Relaxed structures: K2SrThSe4

One point defect at a time was put into K2SrThSe4: Se vacancy (next to 3 K, 1 Sr and 2 Th); O interstitial. The perfect cell has 32 atoms. Its lattice was held, and the atoms relaxed.

K2SrThSe4 (P2/m), relaxed in HSE06:
{"group": "P2/m", "cell": {"a": 7.666, "b": 4.413, "c": 8.048, "beta": 108.22}, "sites": [["K", "1a", 0, 0, 0], ["K", "1e", 0.5, 0.5, 0], ["Se", "2m", 0.2587, 0, 0.7121], ["Se", "2n", 0.2794, 0.5, 0.2898], ["Sr", "1f", 0, 0.5, 0.5], ["Th", "1g", 0.5, 0, 0.5]]}

K2SrThSe4 (P2/m), relaxed in PBEsol:
{"group": "P2/m", "cell": {"a": 7.576, "b": 4.373, "c": 7.935, "beta": 108.36}, "sites": [["K", "1a", 0, 0, 0], ["K", "1e", 0.5, 0.5, 0], ["Se", "2m", 0.258, 0, 0.7141], ["Se", "2n", 0.2784, 0.5, 0.2886], ["Sr", "1f", 0, 0.5, 0.5], ["Th", "1g", 0.5, 0, 0.5]]}

K2SrThSe4 (P2/m), relaxed in r2SCAN+D3(BJ)-ATM:
{"group": "P2/m", "cell": {"a": 7.628, "b": 4.402, "c": 7.954, "beta": 108.39}, "sites": [["K", "1a", 0, 0, 0], ["K", "1e", 0.5, 0.5, 0], ["Se", "2m", 0.2581, 0, 0.7155], ["Se", "2n", 0.2768, 0.5, 0.2862], ["Sr", "1f", 0, 0.5, 0.5], ["Th", "1g", 0.5, 0, 0.5]]}

A neutral Se vacancy (next to 3 K, 1 Sr and 2 Th) in K2SrThSe4 (P2/m), 32-atom cell, relaxed in HSE06:
31
Lattice="5.1489 0 7.6453 -7.6662 8.8261 -0.0012 -7.6662 -8.8261 -0.0012" pbc="T T T"
K -7.656 -4.407 0.015
K -11.506 -2.202 -0.002
K -3.84 -2.211 -0.001
K -11.589 2.207 0.034
K -3.835 2.207 0.001
K -7.656 8.82 0.015
Se -2.736 -4.43 2.201
Se -6.248 -2.212 2.224
Se -10.402 0.017 2.2
Se -2.704 -0.005 2.189
Se -6.254 2.207 2.216
Se -2.704 4.418 2.189
Se -6.248 6.625 2.224
Th -5.085 -4.407 3.847
Sr -8.924 -2.206 3.812
Sr -1.258 -2.207 3.813
Th -5.081 0.007 3.829
Th 2.581 -0.006 3.848
Sr -8.923 2.207 3.823
Sr -1.198 2.207 3.753
Th -5.081 4.406 3.829
Se -3.932 -6.62 5.43
Se -7.473 -4.422 5.43
Se -3.928 -2.196 5.431
Se -7.48 -0.003 5.438
Se 0.193 0.009 5.431
Se -3.905 2.207 5.418
Se -7.48 4.416 5.438
Se -3.928 6.609 5.431
K -2.517 0.016 7.643
K -2.517 4.397 7.643

A neutral Se vacancy (next to 3 K, 1 Sr and 2 Th) in K2SrThSe4 (P2/m), 32-atom cell, relaxed in PBEsol:
31
Lattice="5.0823 0 7.5278 -7.5762 8.7453 0.0049 -7.5762 -8.7453 0.0049" pbc="T T T"
K -7.561 -4.362 0.022
K -11.372 -2.181 0.008
K -3.796 -2.192 0.003
K -11.448 2.186 0.033
K -3.791 2.186 0.008
K -7.561 8.734 0.022
Se -2.665 -0.006 2.142
Se -2.665 4.379 2.142
Se -2.696 -4.392 2.158
Se -6.18 -2.191 2.186
Se -10.272 0.019 2.163
Se -6.193 2.186 2.173
Se -6.18 6.564 2.186
Sr -1.197 2.186 3.7
Th -5.02 -4.357 3.806
Sr -8.821 -2.188 3.759
Sr -1.245 -2.185 3.754
Th -5.028 0.011 3.773
Sr -8.819 2.186 3.776
Th -5.028 4.361 3.773
Th -5.02 8.729 3.806
Se -3.89 -6.559 5.361
Se -7.398 -4.387 5.368
Se -3.885 -2.175 5.357
Se -7.409 -0.005 5.378
Se 0.178 0.014 5.363
Se -3.854 2.186 5.35
Se -7.409 4.378 5.378
Se -3.885 6.548 5.357
K -2.495 0.017 7.531
K -2.495 4.355 7.531

A neutral Se vacancy (next to 3 K, 1 Sr and 2 Th) in K2SrThSe4 (P2/m), 32-atom cell, relaxed in r2SCAN:
31
Lattice="5.1471 0 7.6077 -7.6674 8.8431 0.0013 -7.6674 -8.8431 0.0013" pbc="T T T"
K -7.659 -4.405 0.011
K -11.508 -2.206 0.002
K -3.841 -2.215 0
K -11.582 2.211 0.032
K -3.838 2.211 0.003
K -7.659 8.826 0.011
Se -2.73 -4.439 2.178
Se -6.255 -2.217 2.202
Se -10.398 0.018 2.18
Se -2.699 -0.004 2.166
Se -6.263 2.211 2.193
Se -2.699 4.425 2.166
Se -6.255 6.639 2.202
Sr -1.202 2.211 3.742
Th -5.084 -4.417 3.838
Sr -8.926 -2.21 3.795
Sr -1.259 -2.211 3.794
Th -5.085 0.007 3.809
Th 2.583 -0.005 3.837
Sr -8.926 2.211 3.807
Th -5.085 4.414 3.809
Se -3.925 -6.632 5.425
Se -7.485 -4.431 5.42
Se -3.926 -2.199 5.418
Se -7.489 -0.003 5.427
Se 0.183 0.009 5.419
Se -3.903 2.211 5.406
Se -7.489 4.424 5.427
Se -3.926 6.621 5.418
K -2.521 0.016 7.608
K -2.521 4.406 7.608

A neutral Se vacancy (next to 3 K, 1 Sr and 2 Th) in K2SrThSe4 (P2/m), 32-atom cell, relaxed in r2SCAN+D3(BJ)-ATM:
31
Lattice="5.1203 0 7.5463 -7.6283 8.8038 0.0019 -7.6283 -8.8038 0.0019" pbc="T T T"
K -7.616 -4.391 0.014
K -11.529 2.201 0.034
K -3.821 2.201 0.003
K -7.616 8.793 0.014
Se -2.711 -4.42 2.146
Se -10.339 0.018 2.148
Se -2.677 -0.004 2.134
Se -2.677 4.406 2.134
Se -6.228 -2.21 2.171
Se -6.235 2.201 2.162
Se -6.228 6.612 2.171
Sr -1.191 2.201 3.708
Th -5.062 -4.406 3.804
Sr -8.883 -2.199 3.765
Sr -1.255 -2.203 3.763
Th -5.058 0.006 3.78
Th 2.566 0.004 3.802
Sr -8.879 2.201 3.774
Th -5.058 4.396 3.78
Se -3.897 -6.603 5.4
Se -7.456 -4.41 5.391
Se -3.902 -2.194 5.387
Se -7.459 -0.002 5.397
Se 0.173 0.009 5.389
Se -3.877 2.201 5.377
Se -7.459 4.404 5.397
Se -3.902 6.596 5.387
K -6.329 -2.198 7.547
K 1.299 -2.204 7.545
K -2.509 0.013 7.547
K -2.509 4.389 7.547

A neutral O interstitial in K2SrThSe4 (P2/m), 32-atom cell, relaxed in HSE06:
33
Lattice="5.1489 0 7.6453 -7.6662 8.8261 -0.0012 -7.6662 -8.8261 -0.0012" pbc="T T T"
Se -10.341 0 1.675
Se -6.209 -6.628 2.195
Se -2.715 -4.43 2.187
Se -6.282 -2.185 2.206
Se -2.711 0 2.166
Se -6.282 2.185 2.206
Se -2.715 4.43 2.187
Se -6.209 6.628 2.195
O -10.369 0 3.532
Th -5.105 -4.404 3.804
Sr -1.244 -2.199 3.768
Sr -8.982 -2.137 3.814
Th -12.645 0 3.801
Th -5.087 0 3.813
Sr -8.982 2.137 3.814
Sr -1.244 2.199 3.768
Th -5.105 4.404 3.804
Se -7.53 -4.416 5.375
Se -3.915 -2.197 5.408
Se 0.272 0 5.385
Se -3.915 2.197 5.408
Se -7.53 4.416 5.375
Se -3.97 -6.532 5.469
Se -7.427 0 5.48
Se -3.97 6.532 5.469
K -6.426 -2.378 7.535
K -2.309 0 7.507
K -6.426 2.378 7.535
K -2.542 -4.383 7.639
K 1.294 -2.216 7.628
K -10.168 0 7.635
K 1.294 2.216 7.628
K -2.542 4.383 7.639

A neutral O interstitial in K2SrThSe4 (P2/m), 32-atom cell, relaxed in PBEsol:
33
Lattice="5.0823 0 7.5278 -7.5762 8.7453 0.0049 -7.5762 -8.7453 0.0049" pbc="T T T"
Se -10.228 0 1.642
Se -2.674 -4.385 2.142
Se -2.677 0 2.118
Se -2.674 4.385 2.142
Se -6.145 -6.568 2.156
Se -6.215 -2.164 2.17
Se -6.215 2.164 2.17
Se -6.145 6.568 2.156
O -10.213 0 3.517
Th -5.05 -4.364 3.75
Sr -1.234 -2.175 3.709
Th -12.496 0 3.75
Sr -1.234 2.175 3.709
Th -5.05 4.364 3.75
Sr -8.877 -2.12 3.759
Th -5.03 0 3.765
Sr -8.877 2.12 3.759
Se -7.458 -4.38 5.312
Se -3.868 -2.18 5.343
Se 0.256 0 5.311
Se -3.868 2.18 5.343
Se -7.458 4.38 5.312
Se -3.925 -6.475 5.4
Se -7.347 0 5.434
Se -3.925 6.475 5.4
K -6.356 -2.363 7.431
K -2.296 0 7.4
K -6.356 2.363 7.431
K -2.514 -4.347 7.526
K 1.268 -2.195 7.511
K -10.057 0 7.525
K 1.268 2.195 7.511
K -2.514 4.347 7.526

A neutral O interstitial in K2SrThSe4 (P2/m), 32-atom cell, relaxed in r2SCAN:
33
Lattice="5.1471 0 7.6077 -7.6674 8.8431 0.0013 -7.6674 -8.8431 0.0013" pbc="T T T"
Se -10.319 0 1.662
Se -2.708 0 2.142
Se -6.218 -6.642 2.174
Se -2.713 -4.437 2.165
Se -6.287 -2.191 2.185
Se -6.287 2.191 2.185
Se -2.713 4.437 2.165
Se -6.218 6.642 2.174
O -10.364 0 3.533
Sr -1.248 -2.203 3.749
Sr -1.248 2.203 3.749
Th -5.108 -4.412 3.789
Sr -8.986 -2.139 3.792
Th -12.653 0 3.791
Th -5.089 0 3.797
Sr -8.986 2.139 3.792
Th -5.108 4.412 3.789
Se -7.54 -4.424 5.362
Se -3.912 -2.201 5.399
Se 0.26 0 5.37
Se -3.912 2.201 5.399
Se -7.54 4.424 5.362
Se -3.967 -6.547 5.457
Se -7.437 0 5.468
Se -3.967 6.547 5.457
K -6.428 -2.374 7.504
K -2.314 0 7.475
K -6.428 2.374 7.504
K -2.541 -4.394 7.604
K 1.289 -2.222 7.591
K -10.175 0 7.597
K 1.289 2.222 7.591
K -2.541 4.394 7.604

A neutral O interstitial in K2SrThSe4 (P2/m), 32-atom cell, relaxed in r2SCAN+D3(BJ)-ATM:
33
Lattice="5.1203 0 7.5463 -7.6283 8.8038 0.0019 -7.6283 -8.8038 0.0019" pbc="T T T"
Se -10.257 0 1.636
Se -6.193 -6.612 2.141
Se -2.692 -4.417 2.135
Se -2.69 0 2.109
Se -2.692 4.417 2.135
Se -6.193 6.612 2.141
Se -6.261 -2.181 2.155
Se -6.261 2.181 2.155
O -10.303 0 3.508
Sr -1.243 -2.192 3.716
Sr -1.243 2.192 3.716
Th -5.083 -4.393 3.76
Sr -8.938 -2.131 3.762
Th -12.59 0 3.758
Th -5.063 0 3.769
Sr -8.938 2.131 3.762
Th -5.083 4.393 3.76
Se -7.511 -4.407 5.333
Se 0.252 0 5.337
Se -7.511 4.407 5.333
Se -3.942 -6.519 5.427
Se -3.887 -2.191 5.373
Se -7.404 0 5.442
Se -3.887 2.191 5.373
Se -3.942 6.519 5.427
K -6.395 -2.364 7.446
K -2.301 0 7.417
K -6.395 2.364 7.446
K -2.526 -4.376 7.544
K 1.278 -2.213 7.529
K -10.126 0 7.533
K 1.278 2.213 7.529
K -2.526 4.376 7.544
